KSbO2 (R-3m)

This crystal was built from LiBiO2 (R-3m; itself made from NiO by substitution) by replacing Li by K, then replacing Bi by Sb.

Method
PBE: plane-wave DFT (VASP), gave the structure
MACE-MPA-0: machine-learned potential, relaxed for itself

Computing times, on virtual CPUs of a shared server
Method | k-points | One run
PBE (VASP) | 10×10×10 | 2.1 min on 1 CPU
SCAN (VASP) | 10×10×10 | 9.2 min on 2 CPUs
MACE-MPA-0 | n/a | under 1 s on 1 CPU
One run is the wall time to compute the 4-atom cell from scratch, at fixed geometry with those k-points, plus any analysis of its bands, orbitals and charges, which differs between methods.

A machine-learned potential finds that this structure, once disturbed, distorts and gains at least 244 meV per atom.

Structure
The crystal is trigonal (R-3m). Its primitive cell in POSCAR format:
KSbO2
1.0
-3.5447 0 0
1.7723 -3.0698 0
1.7723 1.0233 6.2694
K O Sb
1 2 1
Direct
0 0 0
0.5347 0.7674 0.3021
0.4653 0.2326 0.6979
0 0.5 0.5

K has 6 O at 2.79 Å; Sb has 6 O at 2.39 Å.

Properties
Property | PBE | MACE-MPA-0
Band gap (eV) | 0.17 | n/a
Formation energy (eV/atom) | −1.211 | −1.347
Volume per atom (Å³) | 17.06 | 17.32
Bulk modulus (GPa) | n/a | 71

Stability
At 0 K, MACE-MPA-0 finds it unstable, with imaginary vibration at the zone centre (down to 173i cm⁻¹).